Orthorhombic Ti3Ta2VN6 from first principles

Ti3Ta2VN6 was built from Ti3Nb2VN6 (Amm2; itself made from NbN by substitution) by replacing Nb by Ta.

VASP relaxed the cell in r2SCAN, with PBE PAW potentials (N, Ti_sv, V_sv, Ta_pv), a 520 eV cutoff, Gaussian smearing of 0.1 eV. A copy was also relaxed with PBE (GPAW) and the machine-learned potential PET-OMat-S.

Computing times, on virtual CPUs of a shared server
Method | k-points | One run
r2SCAN (VASP) | 10×6×10 | not given
r2SCAN (GPAW) | 10×6×10 | 35 min on 8 CPUs
PBE (GPAW) | 10×6×10 | 12 min on 8 CPUs
PET-OMat-S | n/a | under 1 s on 1 CPU
One run is the wall time to compute the 12-atom cell from scratch, at fixed geometry with those k-points, plus any analysis of its bands, orbitals and charges, which differs between methods.

The density of states is a broadened average over interpolated bands, and can be 20% or more from the value at the Fermi level itself.

Formation energy (eV/atom): r2SCAN gives −1.552, PBE gives −1.313, PET-OMat-S gives −1.400
Volume per atom (Å³): r2SCAN gives 9.77, PBE gives 9.86, PET-OMat-S gives 9.82
Bulk modulus (GPa): PET-OMat-S gives 290
Density of states within 0.4 eV of E_F (states/eV per atom): r2SCAN gives 0.44, PBE gives 0.46

It has no band gap in r2SCAN, and the states at the Fermi level are mainly Ti d and V d.

At 0 K, PET-OMat-S finds no imaginary vibration in a supercell of 48 atoms.

The crystal is orthorhombic (Amm2). Its primitive cell in extended XYZ format, in Å:
12
Lattice="-2.924 0 0 0 -5.2874 0 1.462 0 7.5799" pbc="T T T"
N 0 -1.3 0.001
N 0 -3.988 0.001
N 0 -1.297 5.027
N 0 -3.991 5.027
N -1.462 -1.291 2.554
N -1.462 -3.996 2.554
Ti -1.462 0 5.829
Ti -1.462 -2.644 4.218
Ti -1.462 0 0.899
V 0 0 3.373
Ta 0 -2.644 6.714
Ta 0 -2.644 1.701